Relaxed structures: Cr3AgO8

In Cr3AgO8, every Cr atom was replaced by Mo or W. Each began in the structure of Cr3AgO8, and the atoms and the lattice relaxed within its symmetry.

Cr3AgO8 (C2/m), spin-polarized, relaxed in PBEsol (VASP):
{"group": "C2/m", "cell": {"a": 8.415, "b": 5.459, "c": 6.861, "beta": 93.32}, "sites": [["Ag", "2a", 0, 0, 0], ["Cr", "2c", 0, 0, 0.5], ["Cr", "4i", 0.1518, 0.5, 0.7204], ["O", "4i", 0.2194, 0, 0.4517], ["O", "4i", 0.2473, 0.5, 0.9317], ["O", "8j", 0.0378, 0.2445, 0.7016]]}

Cr3AgO8 (C2/m), spin-polarized, relaxed in AM05 (SIESTA):
{"group": "C2/m", "cell": {"a": 8.452, "b": 5.457, "c": 6.976, "beta": 93.0}, "sites": [["Ag", "2a", 0, 0, 0], ["Cr", "2c", 0, 0, 0.5], ["Cr", "4i", 0.1514, 0.5, 0.7178], ["O", "4i", 0.218, 0, 0.45], ["O", "4i", 0.2421, 0.5, 0.9272], ["O", "8j", 0.0377, 0.2444, 0.6972]]}

W3AgO8 (C2/m), relaxed in AM05 (SIESTA):
{"group": "C2/m", "cell": {"a": 9.912, "b": 5.743, "c": 11.332, "beta": 112.29}, "sites": [["Ag", "2a", 0, 0, 0], ["O", "4i", 0.1203, 0, 0.3965], ["O", "4i", 0.1876, 0, 0.159], ["O", "8j", 0.1271, 0.2458, 0.6051], ["W", "2c", 0, 0, 0.5], ["W", "4i", 0.2398, 0.5, 0.6701]]}

W3AgO8 (C2/m), held on the lattice of Cr3AgO8, relaxed in PBEsol (VASP):
{"group": "C2/m", "cell": {"a": 8.417, "b": 5.459, "c": 6.861, "beta": 93.33}, "sites": [["Ag", "2a", 0, 0, 0], ["O", "4i", 0.2016, 0.5, 0.0649], ["O", "4i", 0.2049, 0, 0.3918], ["O", "8j", 0.0504, 0.2371, 0.7023], ["W", "2c", 0, 0, 0.5], ["W", "4i", 0.158, 0.5, 0.8043]]}
